Hf4Ru2BN (P-3m1)

Hf4Ru2BN was derived from Zr4Mo2CN (P-3m1; itself made from Ti4Al2CN by substitution) by replacing C by B, then replacing Zr by Hf, then replacing Mo by Ru.

Method
Structure relaxed by PBE in the program VASP. Relaxed separately: the machine-learned potential MACE-MPA-0.

Computing times, on virtual CPUs of a shared server
Method | k-points | One run
PBE (VASP) | 14×14×3 | 97 s on 2 CPUs
r2SCAN (VASP) | 14×14×3 | 4.9 min on 2 CPUs
MACE-MPA-0 | n/a | under 1 s on 1 CPU
One run is the wall time to compute the 8-atom cell from scratch, at fixed geometry with those k-points, plus any analysis of its bands, orbitals and charges, which differs between methods.

The density of states is a broadened average over interpolated bands, and can be 20% or more from the value at the Fermi level itself.

Structure
Trigonal, P-3m1 (No. 164), with a = 3.201 Å, c = 13.868 Å
B 1a (0, 0, 0)
N 1b (0, 0, 1/2)
Hf 2d (2/3, 1/3, 0.4032), 2d (2/3, 1/3, 0.1073)
Ru 2d (1/3, 2/3, 0.2563)

Stability
At 0 K, MACE-MPA-0 finds no imaginary vibration in a supercell of 32 atoms.

Properties
Property | PBE | MACE-MPA-0
Formation energy (eV/atom) | −0.646 | −0.670
Volume per atom (Å³) | 15.39 | 15.40
Bulk modulus (GPa) | n/a | 145
Density of states at E_F (states/eV per atom) | 0.73 | n/a

It has no band gap in PBE, and the states at the Fermi level are mainly Ru d and Hf d.